Crystal record: Ta3Nb3CN5 (P4mm)

The starting structure is that of NbN (Fm-3m), with 1/6 of the N replaced by C and 1/2 of the Nb replaced by Ta in one ordered arrangement.

How was it computed?
The geometry is from PBEsol (VASP, 520 eV cutoff) under symmetry constraints. Values from the machine-learned potential PET-OMat-S follow a separate relaxation.

Computing times, on virtual CPUs of a shared server
Method | k-points | One run
PBEsol (VASP) | 11×11×3 | 4 min on 1 CPU
r2SCAN (VASP) | 11×11×3 | 3.7 min on 4 CPUs
PET-OMat-S | n/a | under 1 s on 1 CPU
One run is the wall time to compute the 12-atom cell from scratch, at fixed geometry with those k-points, plus any analysis of its bands, orbitals and charges, which differs between methods.

The density of states is a broadened average over interpolated bands, and can be 20% or more from the value at the Fermi level itself. The formation energy's elemental references include diamond-cubic C.

Where are the atoms?
The crystal is tetragonal (P4mm). Its primitive cell in POSCAR format:
Ta3Nb3CN5
1.0
3.0756 0 0
0 3.0756 0
0 0 13.4402
C N Nb Ta
1 5 3 3
Direct
0 0 0.672
0 0 0.0121
0.5 0.5 0.1559
0 0 0.3416
0.5 0.5 0.4949
0.5 0.5 0.8254
0.5 0.5 0.3256
0 0 0.5074
0 0 0.8376
0 0 0.1782
0.5 0.5 0.6614
0.5 0.5 0.9881

What does the calculation predict?
Property | Method and value
Formation energy (eV/atom) | PBEsol gives −1.094, PET-OMat-S gives −0.918
Bulk modulus (GPa) | PET-OMat-S gives 302
Density of states within 0.4 eV of E_F (states/eV per atom) | PBEsol gives 0.40

All-electron WC in the program Elk has no result, as it failed a test of convergence.

What is known of its stability?
At 0 K, PET-OMat-S finds no imaginary vibration in a supercell of 48 atoms.